Relaxed structures: Na3AlF6

Hydrostatic pressure was applied to Na3AlF6. The atoms and the lattice relaxed at each pressure.

Na3AlF6 (I4/mmm), unstable to distortion according to a learned potential, relaxed in PBEsol (GPAW):
{"group": "I4/mmm", "cell": {"a": 6.111, "c": 7.769}, "sites": [["Al", "2b", 0, 0, 0.5], ["F", "4e", 0, 0, 0.264], ["F", "8j", 0, 0.2963, 0.5], ["Na", "2a", 0, 0, 0], ["Na", "4d", 0, 0.5, 0.25]]}

Na3AlF6 (I4/mmm), unstable to distortion according to a learned potential, relaxed in TPSS (VASP):
{"group": "I4/mmm", "cell": {"a": 6.157, "c": 7.776}, "sites": [["Al", "2b", 0, 0, 0.5], ["F", "4e", 0, 0, 0.2645], ["F", "8j", 0, 0.294, 0.5], ["Na", "2a", 0, 0, 0], ["Na", "4d", 0, 0.5, 0.25]]}

Na3AlF6 (I4/mmm), unstable to distortion according to a learned potential, relaxed in MS-PBEl (VASP):
{"group": "I4/mmm", "cell": {"a": 6.221, "c": 7.78}, "sites": [["Al", "2b", 0, 0, 0.5], ["F", "4e", 0, 0, 0.2644], ["F", "8j", 0, 0.2924, 0.5], ["Na", "2a", 0, 0, 0], ["Na", "4d", 0, 0.5, 0.25]]}

Na3AlF6 (I4/mmm), unstable to distortion according to a learned potential, relaxed in LDA (SIESTA):
{"group": "I4/mmm", "cell": {"a": 5.922, "c": 7.68}, "sites": [["Al", "2b", 0, 0, 0.5], ["F", "4e", 0, 0, 0.2633], ["F", "8j", 0, 0.3006, 0.5], ["Na", "2a", 0, 0, 0], ["Na", "4d", 0, 0.5, 0.25]]}

Na3AlF6 (I4/mmm), at 5 GPa, relaxed in HSE06 (VASP):
{"group": "I4/mmm", "cell": {"a": 5.852, "c": 7.664}, "sites": [["Al", "2b", 0, 0, 0.5], ["F", "4e", 0, 0, 0.2628], ["F", "8j", 0, 0.3009, 0.5], ["Na", "2a", 0, 0, 0], ["Na", "4d", 0, 0.5, 0.25]]}

Na3AlF6 (I4/mmm), at 5 GPa, relaxed in PBEsol (GPAW):
{"group": "I4/mmm", "cell": {"a": 5.842, "c": 7.701}, "sites": [["Al", "2b", 0, 0, 0.5], ["F", "4e", 0, 0, 0.2622], ["F", "8j", 0, 0.3032, 0.5], ["Na", "2a", 0, 0, 0], ["Na", "4d", 0, 0.5, 0.25]]}

Na3AlF6 (I4/mmm), at 5 GPa, relaxed in r2SCAN (VASP):
{"group": "I4/mmm", "cell": {"a": 5.797, "c": 7.647}, "sites": [["Al", "2b", 0, 0, 0.5], ["F", "4e", 0, 0, 0.2625], ["F", "8j", 0, 0.3025, 0.5], ["Na", "2a", 0, 0, 0], ["Na", "4d", 0, 0.5, 0.25]]}

Na3AlF6 (I4/mmm), at 5 GPa, relaxed in TPSS (VASP):
{"group": "I4/mmm", "cell": {"a": 5.87, "c": 7.707}, "sites": [["Al", "2b", 0, 0, 0.5], ["F", "4e", 0, 0, 0.2626], ["F", "8j", 0, 0.3014, 0.5], ["Na", "2a", 0, 0, 0], ["Na", "4d", 0, 0.5, 0.25]]}

Na3AlF6 (I4/mmm), at 5 GPa, relaxed in MS-PBEl (VASP):
{"group": "I4/mmm", "cell": {"a": 5.906, "c": 7.712}, "sites": [["Al", "2b", 0, 0, 0.5], ["F", "4e", 0, 0, 0.2624], ["F", "8j", 0, 0.3005, 0.5], ["Na", "2a", 0, 0, 0], ["Na", "4d", 0, 0.5, 0.25]]}

Na3AlF6 (I4/mmm), at 5 GPa, relaxed in LDA (SIESTA):
{"group": "I4/mmm", "cell": {"a": 5.703, "c": 7.61}, "sites": [["Al", "2b", 0, 0, 0.5], ["F", "4e", 0, 0, 0.2617], ["F", "8j", 0, 0.3056, 0.5], ["Na", "2a", 0, 0, 0], ["Na", "4d", 0, 0.5, 0.25]]}

Na3AlF6 (I4/mmm), at 10 GPa, relaxed in HSE06 (VASP):
{"group": "I4/mmm", "cell": {"a": 5.684, "c": 7.6}, "sites": [["Al", "2b", 0, 0, 0.5], ["F", "4e", 0, 0, 0.2614], ["F", "8j", 0, 0.3047, 0.5], ["Na", "2a", 0, 0, 0], ["Na", "4d", 0, 0.5, 0.25]]}

Na3AlF6 (I4/mmm), at 10 GPa, relaxed in PBEsol (GPAW):
{"group": "I4/mmm", "cell": {"a": 5.679, "c": 7.632}, "sites": [["Al", "2b", 0, 0, 0.5], ["F", "4e", 0, 0, 0.2607], ["F", "8j", 0, 0.3069, 0.5], ["Na", "2a", 0, 0, 0], ["Na", "4d", 0, 0.5, 0.25]]}

Na3AlF6 (I4/mmm), at 10 GPa, relaxed in r2SCAN (VASP):
{"group": "I4/mmm", "cell": {"a": 5.645, "c": 7.583}, "sites": [["Al", "2b", 0, 0, 0.5], ["F", "4e", 0, 0, 0.2612], ["F", "8j", 0, 0.3058, 0.5], ["Na", "2a", 0, 0, 0], ["Na", "4d", 0, 0.5, 0.25]]}

Na3AlF6 (I4/mmm), at 10 GPa, relaxed in TPSS (VASP):
{"group": "I4/mmm", "cell": {"a": 5.699, "c": 7.637}, "sites": [["Al", "2b", 0, 0, 0.5], ["F", "4e", 0, 0, 0.2612], ["F", "8j", 0, 0.3053, 0.5], ["Na", "2a", 0, 0, 0], ["Na", "4d", 0, 0.5, 0.25]]}

Na3AlF6 (I4/mmm), at 10 GPa, relaxed in MS-PBEl (VASP):
{"group": "I4/mmm", "cell": {"a": 5.731, "c": 7.639}, "sites": [["Al", "2b", 0, 0, 0.5], ["F", "4e", 0, 0, 0.261], ["F", "8j", 0, 0.3045, 0.5], ["Na", "2a", 0, 0, 0], ["Na", "4d", 0, 0.5, 0.25]]}

Na3AlF6 (I4/mmm), at 10 GPa, relaxed in LDA (SIESTA):
{"group": "I4/mmm", "cell": {"a": 5.565, "c": 7.542}, "sites": [["Al", "2b", 0, 0, 0.5], ["F", "4e", 0, 0, 0.2605], ["F", "8j", 0, 0.3083, 0.5], ["Na", "2a", 0, 0, 0], ["Na", "4d", 0, 0.5, 0.25]]}

Na3AlF6 (I4/mmm), at 15 GPa, relaxed in HSE06 (VASP):
{"group": "I4/mmm", "cell": {"a": 5.564, "c": 7.54}, "sites": [["Al", "2b", 0, 0, 0.5], ["F", "4e", 0, 0, 0.2603], ["F", "8j", 0, 0.3072, 0.5], ["Na", "2a", 0, 0, 0], ["Na", "4d", 0, 0.5, 0.25]]}

Na3AlF6 (I4/mmm), at 15 GPa, relaxed in PBEsol (GPAW):
{"group": "I4/mmm", "cell": {"a": 5.562, "c": 7.567}, "sites": [["Al", "2b", 0, 0, 0.5], ["F", "4e", 0, 0, 0.2596], ["F", "8j", 0, 0.3092, 0.5], ["Na", "2a", 0, 0, 0], ["Na", "4d", 0, 0.5, 0.25]]}

Na3AlF6 (I4/mmm), at 15 GPa, relaxed in r2SCAN (VASP):
{"group": "I4/mmm", "cell": {"a": 5.533, "c": 7.519}, "sites": [["Al", "2b", 0, 0, 0.5], ["F", "4e", 0, 0, 0.2601], ["F", "8j", 0, 0.308, 0.5], ["Na", "2a", 0, 0, 0], ["Na", "4d", 0, 0.5, 0.25]]}

Na3AlF6 (I4/mmm), at 15 GPa, relaxed in TPSS (VASP):
{"group": "I4/mmm", "cell": {"a": 5.577, "c": 7.572}, "sites": [["Al", "2b", 0, 0, 0.5], ["F", "4e", 0, 0, 0.2602], ["F", "8j", 0, 0.3078, 0.5], ["Na", "2a", 0, 0, 0], ["Na", "4d", 0, 0.5, 0.25]]}

Na3AlF6 (I4/mmm), at 15 GPa, relaxed in MS-PBEl (VASP):
{"group": "I4/mmm", "cell": {"a": 5.604, "c": 7.573}, "sites": [["Al", "2b", 0, 0, 0.5], ["F", "4e", 0, 0, 0.2598], ["F", "8j", 0, 0.3071, 0.5], ["Na", "2a", 0, 0, 0], ["Na", "4d", 0, 0.5, 0.25]]}

Na3AlF6 (I4/mmm), at 15 GPa, relaxed in LDA (SIESTA):
{"group": "I4/mmm", "cell": {"a": 5.463, "c": 7.478}, "sites": [["Al", "2b", 0, 0, 0.5], ["F", "4e", 0, 0, 0.2596], ["F", "8j", 0, 0.3101, 0.5], ["Na", "2a", 0, 0, 0], ["Na", "4d", 0, 0.5, 0.25]]}

Na3AlF6 (I4/mmm), at 20 GPa, relaxed in HSE06 (VASP):
{"group": "I4/mmm", "cell": {"a": 5.47, "c": 7.484}, "sites": [["Al", "2b", 0, 0, 0.5], ["F", "4e", 0, 0, 0.2595], ["F", "8j", 0, 0.309, 0.5], ["Na", "2a", 0, 0, 0], ["Na", "4d", 0, 0.5, 0.25]]}

Na3AlF6 (I4/mmm), at 20 GPa, relaxed in PBEsol (GPAW):
{"group": "I4/mmm", "cell": {"a": 5.469, "c": 7.509}, "sites": [["Al", "2b", 0, 0, 0.5], ["F", "4e", 0, 0, 0.2588], ["F", "8j", 0, 0.3109, 0.5], ["Na", "2a", 0, 0, 0], ["Na", "4d", 0, 0.5, 0.25]]}

Na3AlF6 (I4/mmm), at 20 GPa, relaxed in r2SCAN (VASP):
{"group": "I4/mmm", "cell": {"a": 5.445, "c": 7.464}, "sites": [["Al", "2b", 0, 0, 0.5], ["F", "4e", 0, 0, 0.2593], ["F", "8j", 0, 0.3096, 0.5], ["Na", "2a", 0, 0, 0], ["Na", "4d", 0, 0.5, 0.25]]}

Na3AlF6 (I4/mmm), at 20 GPa, relaxed in TPSS (VASP):
{"group": "I4/mmm", "cell": {"a": 5.482, "c": 7.512}, "sites": [["Al", "2b", 0, 0, 0.5], ["F", "4e", 0, 0, 0.2593], ["F", "8j", 0, 0.3095, 0.5], ["Na", "2a", 0, 0, 0], ["Na", "4d", 0, 0.5, 0.25]]}

Na3AlF6 (I4/mmm), at 20 GPa, relaxed in MS-PBEl (VASP):
{"group": "I4/mmm", "cell": {"a": 5.506, "c": 7.519}, "sites": [["Al", "2b", 0, 0, 0.5], ["F", "4e", 0, 0, 0.259], ["F", "8j", 0, 0.3089, 0.5], ["Na", "2a", 0, 0, 0], ["Na", "4d", 0, 0.5, 0.25]]}

Na3AlF6 (I4/mmm), at 20 GPa, relaxed in LDA (SIESTA):
{"group": "I4/mmm", "cell": {"a": 5.382, "c": 7.419}, "sites": [["Al", "2b", 0, 0, 0.5], ["F", "4e", 0, 0, 0.2589], ["F", "8j", 0, 0.3114, 0.5], ["Na", "2a", 0, 0, 0], ["Na", "4d", 0, 0.5, 0.25]]}
